Relaxed structures: NiPt

Films of NiPt with (11-20) faces were cut to different thicknesses. Each has the bulk's composition, and bare surfaces. Indices refer to the conventional cell of the ordered crystal (P3m1). On the cubic axes of the simpler crystal in which Ni and Pt aren't told apart, (11-20) is of the type {110}. The in-plane lattice was held at the bulk's, and all atoms relaxed.

NiPt (P3m1), spin-polarized, relaxed in PBEsol:
{"group": "P3m1", "cell": {"a": 2.674, "c": 12.639}, "sites": [["Ni", "1a", 0, 0, 0.5062], ["Ni", "1b", "1/3", "2/3", 0.1733], ["Ni", "1b", "1/3", "2/3", 0.6534], ["Pt", "1a", 0, 0, 0.0091], ["Pt", "1c", "2/3", "1/3", 0.3392], ["Pt", "1c", "2/3", "1/3", 0.8188]]}

NiPt (P3m1), spin-polarized, relaxed in r2SCAN:
{"group": "P3m1", "cell": {"a": 2.696, "c": 12.746}, "sites": [["Ni", "1a", 0, 0, 0.5064], ["Ni", "1b", "1/3", "2/3", 0.173], ["Ni", "1b", "1/3", "2/3", 0.6536], ["Pt", "1a", 0, 0, 0.0105], ["Pt", "1c", "2/3", "1/3", 0.3387], ["Pt", "1c", "2/3", "1/3", 0.8177]]}

The (11-20) surface of NiPt (P3m1), 4.0 Å film, spin-polarized, relaxed in PBEsol:
18
Lattice="12.6393 0 0 0 4.6309 0 0 0 15.6737" pbc="T T F"
Pt 12.553 2.311 6.516
Pt 8.388 3.845 6.545
Pt 2.232 3.879 6.517
Ni 4.321 0.768 6.714
Ni 10.497 0.767 6.68
Ni 6.246 2.323 6.714
Pt 8.381 1.53 7.837
Pt 2.213 1.566 7.837
Ni 4.296 3.101 7.837
Ni 10.488 3.076 7.837
Ni 6.285 4.628 7.837
Pt 12.575 4.624 7.837
Ni 4.321 0.768 8.959
Ni 10.497 0.767 8.993
Ni 6.246 2.323 8.96
Pt 8.388 3.845 9.129
Pt 12.553 2.311 9.157
Pt 2.232 3.879 9.157

The (11-20) surface of NiPt (P3m1), 4.0 Å film, spin-polarized, relaxed in r2SCAN:
18
Lattice="12.747 0 0 0 4.6688 0 0 0 15.6737" pbc="T T F"
Pt 12.633 2.301 6.538
Pt 2.284 3.937 6.535
Pt 8.453 3.903 6.546
Ni 4.377 0.787 6.709
Ni 10.575 0.764 6.67
Ni 6.294 2.318 6.715
Pt 2.261 1.603 7.837
Pt 8.456 1.568 7.837
Ni 4.35 3.109 7.837
Ni 10.555 3.107 7.837
Ni 6.327 4.643 7.837
Pt 12.659 4.635 7.837
Ni 4.377 0.787 8.964
Ni 10.575 0.764 9.004
Ni 6.294 2.318 8.959
Pt 12.633 2.301 9.135
Pt 2.284 3.937 9.139
Pt 8.453 3.903 9.128

The (11-20) surface of NiPt (P3m1), 5.3 Å film, spin-polarized, relaxed in PBEsol:
24
Lattice="12.6393 0 0 0 4.6309 0 0 0 17.0105" pbc="T T F"
Pt 12.554 2.3 6.499
Pt 8.377 3.839 6.536
Pt 2.239 3.899 6.512
Ni 10.48 0.762 6.72
Ni 4.332 0.774 6.795
Ni 6.255 2.315 6.82
Pt 2.214 1.59 7.747
Pt 8.395 1.521 7.77
Ni 4.299 3.126 7.829
Ni 10.496 3.07 7.792
Ni 6.275 4.606 7.809
Pt 12.56 4.614 7.752
Ni 4.299 0.811 9.182
Ni 10.496 0.754 9.218
Ni 6.275 2.291 9.201
Pt 8.395 3.837 9.241
Pt 12.56 2.298 9.258
Pt 2.214 3.905 9.263
Ni 4.332 3.089 10.216
Ni 6.255 4.63 10.19
Ni 10.48 3.078 10.29
Pt 8.377 1.524 10.475
Pt 2.239 1.584 10.499
Pt 12.554 4.616 10.512

The (11-20) surface of NiPt (P3m1), 5.3 Å film, spin-polarized, relaxed in r2SCAN:
24
Lattice="12.747 0 0 0 4.6688 0 0 0 17.0105" pbc="T T F"
Pt 12.646 2.326 6.486
Pt 2.262 3.942 6.497
Pt 8.459 3.882 6.511
Ni 10.563 0.791 6.581
Ni 4.38 0.778 6.758
Ni 6.311 2.311 6.801
Pt 12.612 0.002 7.731
Pt 2.248 1.608 7.737
Pt 8.494 1.54 7.766
Ni 4.328 3.117 7.836
Ni 10.582 3.1 7.786
Ni 6.342 4.615 7.757
Ni 4.328 0.783 9.174
Ni 10.582 0.766 9.224
Pt 8.494 3.874 9.245
Ni 6.342 2.28 9.253
Pt 12.612 2.336 9.279
Pt 2.248 3.943 9.273
Ni 6.311 4.646 10.209
Ni 4.38 3.113 10.253
Ni 10.563 3.126 10.429
Pt 8.459 1.548 10.499
Pt 2.262 1.608 10.514
Pt 12.646 4.66 10.524

The (11-20) surface of NiPt (P3m1), 6.7 Å film, spin-polarized, relaxed in PBEsol:
30
Lattice="12.6393 0 0 0 4.6309 0 0 0 18.3473" pbc="T T F"
Pt 12.565 2.31 6.521
Pt 2.261 3.872 6.533
Pt 8.344 3.857 6.568
Ni 10.471 0.779 6.728
Ni 4.354 0.755 6.813
Ni 6.247 2.319 6.818
Pt 2.229 1.56 7.75
Pt 12.56 4.625 7.737
Pt 8.383 1.536 7.777
Ni 10.479 3.087 7.774
Ni 4.318 3.096 7.871
Ni 6.271 4.624 7.896
Ni 10.499 0.738 9.174
Ni 4.327 0.802 9.174
Ni 6.245 2.313 9.174
Pt 12.512 2.318 9.174
Pt 8.408 3.841 9.174
Pt 2.234 3.875 9.174
Ni 4.318 3.096 10.477
Ni 6.271 4.624 10.451
Pt 8.383 1.536 10.57
Pt 2.229 1.56 10.598
Ni 10.479 3.087 10.574
Pt 12.56 4.625 10.611
Ni 4.354 0.755 11.534
Ni 6.247 2.319 11.529
Ni 10.471 0.779 11.619
Pt 12.565 2.31 11.826
Pt 2.261 3.872 11.814
Pt 8.344 3.857 11.779

The (11-20) surface of NiPt (P3m1), 6.7 Å film, spin-polarized, relaxed in r2SCAN:
30
Lattice="12.747 0 0 0 4.6688 0 0 0 18.3473" pbc="T T F"
Pt 12.652 2.336 6.499
Pt 2.291 3.905 6.513
Pt 8.421 3.884 6.54
Ni 10.556 0.79 6.573
Ni 4.399 0.749 6.744
Ni 6.304 2.331 6.81
Pt 12.621 0.011 7.714
Pt 2.275 1.575 7.724
Pt 8.487 1.541 7.756
Ni 10.564 3.114 7.759
Ni 4.35 3.109 7.878
Ni 6.32 4.666 7.868
Ni 4.348 0.809 9.174
Ni 10.596 0.757 9.174
Ni 6.307 2.3 9.174
Pt 12.599 2.349 9.174
Pt 2.249 3.92 9.174
Pt 8.49 3.875 9.174
Ni 4.35 3.109 10.469
Ni 6.32 4.666 10.48
Pt 12.621 0.011 10.634
Pt 8.487 1.541 10.592
Pt 2.275 1.575 10.623
Ni 10.564 3.114 10.589
Ni 6.304 2.331 11.537
Ni 4.399 0.749 11.603
Ni 10.556 0.79 11.775
Pt 12.652 2.336 11.848
Pt 2.291 3.905 11.835
Pt 8.421 3.884 11.808

The (11-20) surface of NiPt (P3m1), 8.0 Å film, spin-polarized, relaxed in PBEsol:
36
Lattice="12.6393 0 0 0 4.6309 0 0 0 19.6842" pbc="T T F"
Pt 12.566 2.307 6.484
Pt 2.266 3.878 6.517
Pt 8.339 3.853 6.551
Ni 10.467 0.782 6.71
Ni 4.356 0.751 6.843
Ni 6.243 2.317 6.858
Pt 12.558 4.624 7.734
Pt 8.382 1.53 7.789
Pt 2.229 1.571 7.756
Ni 10.477 3.085 7.78
Ni 4.319 3.099 7.921
Ni 6.274 4.617 7.94
Ni 10.491 0.745 9.162
Ni 4.336 0.804 9.214
Ni 6.256 2.306 9.229
Pt 12.515 2.316 9.159
Pt 8.408 3.834 9.182
Pt 2.232 3.891 9.178
Pt 12.515 0.001 10.525
Pt 8.408 1.518 10.502
Pt 2.232 1.575 10.506
Ni 4.336 3.119 10.47
Ni 10.491 3.06 10.522
Ni 6.256 4.621 10.455
Ni 6.274 2.301 11.745
Ni 4.319 0.784 11.763
Ni 10.477 0.769 11.904
Pt 8.382 3.846 11.895
Pt 2.229 3.887 11.928
Pt 12.558 2.309 11.95
Ni 6.243 0.002 12.826
Ni 4.356 3.066 12.842
Ni 10.467 3.098 12.975
Pt 8.339 1.537 13.133
Pt 2.266 1.563 13.168
Pt 12.566 4.623 13.2

The (11-20) surface of NiPt (P3m1), 8.0 Å film, spin-polarized, relaxed in r2SCAN:
36
Lattice="12.747 0 0 0 4.6688 0 0 0 19.6842" pbc="T T F"
Pt 12.658 2.334 6.47
Pt 2.296 3.913 6.507
Pt 8.422 3.892 6.519
Ni 10.545 0.8 6.552
Ni 4.415 0.761 6.784
Ni 6.312 2.329 6.822
Pt 12.61 0.01 7.716
Ni 10.556 3.116 7.748
Pt 8.482 1.539 7.776
Pt 2.282 1.581 7.75
Ni 4.354 3.095 7.896
Ni 6.325 4.632 7.903
Pt 12.6 2.348 9.146
Ni 4.368 0.798 9.207
Ni 10.578 0.76 9.161
Ni 6.303 2.321 9.229
Pt 2.25 3.925 9.158
Pt 8.485 3.864 9.175
Pt 12.6 0.014 10.538
Pt 8.485 1.53 10.509
Pt 2.25 1.591 10.526
Ni 4.368 3.132 10.477
Ni 10.578 3.094 10.523
Ni 6.303 4.656 10.455
Ni 4.354 0.761 11.788
Ni 6.325 2.298 11.781
Ni 10.556 0.781 11.936
Pt 2.282 3.915 11.934
Pt 8.482 3.873 11.908
Pt 12.61 2.344 11.968
Ni 4.415 3.095 12.9
Ni 6.312 4.664 12.862
Ni 10.545 3.135 13.132
Pt 2.296 1.579 13.177
Pt 8.422 1.558 13.165
Pt 12.658 4.668 13.214
